Hexagonal GdCrGe3 from first principles

This crystal was modelled from LaCrGe3 (P63/mmc) by replacing La by Gd.

Method
VASP relaxed the cell in PBEsol, with PBE PAW potentials (Cr_pv, Ge_d, Gd), a 500 eV cutoff, Gaussian smearing of 0.1 eV. A copy was also relaxed with the machine-learned potential PET-OMat-S.

Computing times, on virtual CPUs of a shared Intel Xeon server
Method | k-points | One run
PBEsol (VASP) | 6×6×6 | 3.6 min on 16 CPUs
PET-OMat-S | n/a | under 1 s on 1 CPU
One run is the wall time to compute the 10-atom cell from scratch, at fixed geometry with those k-points, plus any analysis of its bands, orbitals and charges, which differs between methods.

PBEsol: Without U the 4f levels lie too near the Fermi level. The density of states is a broadened average over interpolated bands, and can be 20% or more from the value at the Fermi level itself. Bulk GdCrGe3 was computed with parallel spins. At its relaxed geometry under PBEsol, one antiparallel start ends about 40 meV per magnetic atom higher, and no other order was tried.

Properties
Property | Method and value
Formation energy (eV/atom) | PBEsol gives −0.450, PET-OMat-S gives −0.365
Spin moment per atom (μB) | PBEsol gives 1.65
Volume per atom (Å³) | PBEsol gives 17.55, PET-OMat-S gives 18.50
Bulk modulus (GPa) | PET-OMat-S gives 99
Density of states at E_F (states/eV per atom) | PBEsol gives 0.43

It has no band gap in PBEsol, and the states at the Fermi level are mainly Cr d and Gd f.

Stability
At 0 K, PET-OMat-S finds no imaginary vibration in a supercell of 80 atoms.

Structure
{"space_group": "P63/mmc (No. 194)", "abc_angstrom": [6.019, 6.019, 5.592], "angles": [90, 90, 120], "sites": [["Cr", "2a", 0, 0, 0], ["Ge", "6h", 0.1922, 0.3844, 0.25], ["Gd", "2d", 0.6667, 0.3333, 0.25]]}